Relaxed structures: Sr2Zn3Al5

In Sr2Zn3Al5, every Al atom was replaced by Ge or Cd. Each began in the structure of Sr2Zn3Al5, and the atoms and the lattice relaxed within its symmetry.

Sr2Zn3Al5 (P-4m2), relaxed in BEEF-vdW (VASP):
{"group": "P-4m2", "cell": {"a": 4.377, "c": 11.257}, "sites": [["Al", "1b", 0.5, 0.5, 0], ["Al", "1c", 0.5, 0.5, 0.5], ["Al", "1d", 0, 0, 0.5], ["Al", "2g", 0, 0.5, 0.6398], ["Sr", "2g", 0, 0.5, 0.2483], ["Zn", "1a", 0, 0, 0], ["Zn", "2g", 0, 0.5, 0.8693]]}

Sr2Zn3Ge5 (P-4m2), relaxed in PBEsol (VASP):
{"group": "P-4m2", "cell": {"a": 4.579, "c": 9.935}, "sites": [["Ge", "1b", 0.5, 0.5, 0], ["Ge", "1c", 0.5, 0.5, 0.5], ["Ge", "1d", 0, 0, 0.5], ["Ge", "2g", 0, 0.5, 0.6249], ["Sr", "2g", 0, 0.5, 0.2446], ["Zn", "1a", 0, 0, 0], ["Zn", "2g", 0, 0.5, 0.8769]]}

Sr2Zn3Ge5 (P-4m2), relaxed in BEEF-vdW (VASP):
{"group": "P-4m2", "cell": {"a": 4.702, "c": 10.209}, "sites": [["Ge", "1b", 0.5, 0.5, 0], ["Ge", "1c", 0.5, 0.5, 0.5], ["Ge", "1d", 0, 0, 0.5], ["Ge", "2g", 0, 0.5, 0.6233], ["Sr", "2g", 0, 0.5, 0.244], ["Zn", "1a", 0, 0, 0], ["Zn", "2g", 0, 0.5, 0.876]]}

Sr2Zn3Cd5 (P-4m2), relaxed in PBEsol (VASP):
{"group": "P-4m2", "cell": {"a": 4.512, "c": 11.521}, "sites": [["Cd", "1b", 0.5, 0.5, 0], ["Cd", "1c", 0.5, 0.5, 0.5], ["Cd", "1d", 0, 0, 0.5], ["Cd", "2g", 0, 0.5, 0.6551], ["Sr", "2g", 0, 0.5, 0.2318], ["Zn", "1a", 0, 0, 0], ["Zn", "2g", 0, 0.5, 0.8824]]}

Sr2Zn3Cd5 (P-4m2), relaxed in BEEF-vdW (VASP):
{"group": "P-4m2", "cell": {"a": 4.652, "c": 12.09}, "sites": [["Cd", "1b", 0.5, 0.5, 0], ["Cd", "1c", 0.5, 0.5, 0.5], ["Cd", "1d", 0, 0, 0.5], ["Cd", "2g", 0, 0.5, 0.6565], ["Sr", "2g", 0, 0.5, 0.2296], ["Zn", "1a", 0, 0, 0], ["Zn", "2g", 0, 0.5, 0.88]]}

Sr2Zn3Cd5 (P-4m2), held on the lattice of Sr2Zn3Al5, relaxed in r2SCAN (VASP):
{"group": "P-4m2", "cell": {"a": 4.341, "c": 11.16}, "sites": [["Cd", "1b", 0.5, 0.5, 0], ["Cd", "1c", 0.5, 0.5, 0.5], ["Cd", "1d", 0, 0, 0.5], ["Cd", "2g", 0, 0.5, 0.6568], ["Sr", "2g", 0, 0.5, 0.2331], ["Zn", "1a", 0, 0, 0], ["Zn", "2g", 0, 0.5, 0.8823]]}

Sr2Zn3Cd5 (P-4m2), held on the lattice of Sr2Zn3Al5, relaxed in PBEsol (VASP):
{"group": "P-4m2", "cell": {"a": 4.311, "c": 11.079}, "sites": [["Cd", "1b", 0.5, 0.5, 0], ["Cd", "1c", 0.5, 0.5, 0.5], ["Cd", "1d", 0, 0, 0.5], ["Cd", "2g", 0, 0.5, 0.6566], ["Sr", "2g", 0, 0.5, 0.2332], ["Zn", "1a", 0, 0, 0], ["Zn", "2g", 0, 0.5, 0.8816]]}

Sr2Zn3Cd5 (P-4m2), held on the lattice of Sr2Zn3Al5, relaxed in BEEF-vdW (VASP):
{"group": "P-4m2", "cell": {"a": 4.377, "c": 11.257}, "sites": [["Cd", "1b", 0.5, 0.5, 0], ["Cd", "1c", 0.5, 0.5, 0.5], ["Cd", "1d", 0, 0, 0.5], ["Cd", "2g", 0, 0.5, 0.6577], ["Sr", "2g", 0, 0.5, 0.2326], ["Zn", "1a", 0, 0, 0], ["Zn", "2g", 0, 0.5, 0.8812]]}
